Relaxed structures: IrCoZn6

In IrCoZn6, a fraction x of the Ir atoms was replaced by Ru. Every composition used one cell of 16 atoms with 2 of these sites, and the atoms and the lattice relaxed.

RuIrCo2Zn12 (Fmm2), relaxed in PBEsol:
{"group": "Fmm2", "cell": {"a": 8.37, "b": 10.401, "c": 9.476}, "sites": [["Co", "8b", 0.25, 0.25, 0.4973], ["Ir", "4a", 0, 0, 0.3335], ["Ru", "4a", 0, 0, 0.8368], ["Zn", "8c", 0, 0.1257, 0.0849], ["Zn", "8c", 0, 0.126, 0.5868], ["Zn", "8c", 0, 0.25, 0.3482], ["Zn", "8d", 0.2492, 0, 0.495], ["Zn", "16e", 0.2486, 0.1292, 0.7461]]}

RuIrCo2Zn12 (Fmm2), relaxed in HSE06:
{"group": "Fmm2", "cell": {"a": 8.449, "b": 10.483, "c": 9.642}, "sites": [["Co", "8b", 0.25, 0.25, 0.4975], ["Ir", "4a", 0, 0, 0.334], ["Ru", "4a", 0, 0, 0.8377], ["Zn", "8c", 0, 0.125, 0.0857], ["Zn", "8c", 0, 0.1255, 0.5876], ["Zn", "8c", 0, 0.2499, 0.851], ["Zn", "8d", 0.2492, 0, 0.4904], ["Zn", "16e", 0.2485, 0.1287, 0.7457]]}

RuCoZn6 (Pmm2), relaxed in r2SCAN:
{"group": "Pmm2", "cell": {"a": 4.184, "b": 5.206, "c": 4.771}, "sites": [["Co", "1a", 0, 0, 0.0109], ["Ru", "1d", 0.5, 0.5, 0.3247], ["Zn", "1b", 0, 0.5, 0.0078], ["Zn", "1c", 0.5, 0, 0.3081], ["Zn", "2g", 0, 0.2434, 0.5076], ["Zn", "2h", 0.5, 0.2483, 0.827]]}

RuCoZn6 (Pmm2), relaxed in PBEsol:
{"group": "Pmm2", "cell": {"a": 4.173, "b": 5.191, "c": 4.741}, "sites": [["Co", "1a", 0, 0, 0.0095], ["Ru", "1d", 0.5, 0.5, 0.3257], ["Zn", "1b", 0, 0.5, 0.0073], ["Zn", "1c", 0.5, 0, 0.3088], ["Zn", "2g", 0, 0.2434, 0.5072], ["Zn", "2h", 0.5, 0.2483, 0.8276]]}

RuCoZn6 (Pmm2), relaxed in HSE06:
{"group": "Pmm2", "cell": {"a": 4.211, "b": 5.225, "c": 4.831}, "sites": [["Co", "1a", 0, 0, 0.0109], ["Ru", "1d", 0.5, 0.5, 0.3231], ["Zn", "1b", 0, 0.5, 0.016], ["Zn", "1c", 0.5, 0, 0.3036], ["Zn", "2g", 0, 0.2446, 0.5079], ["Zn", "2h", 0.5, 0.2496, 0.8257]]}
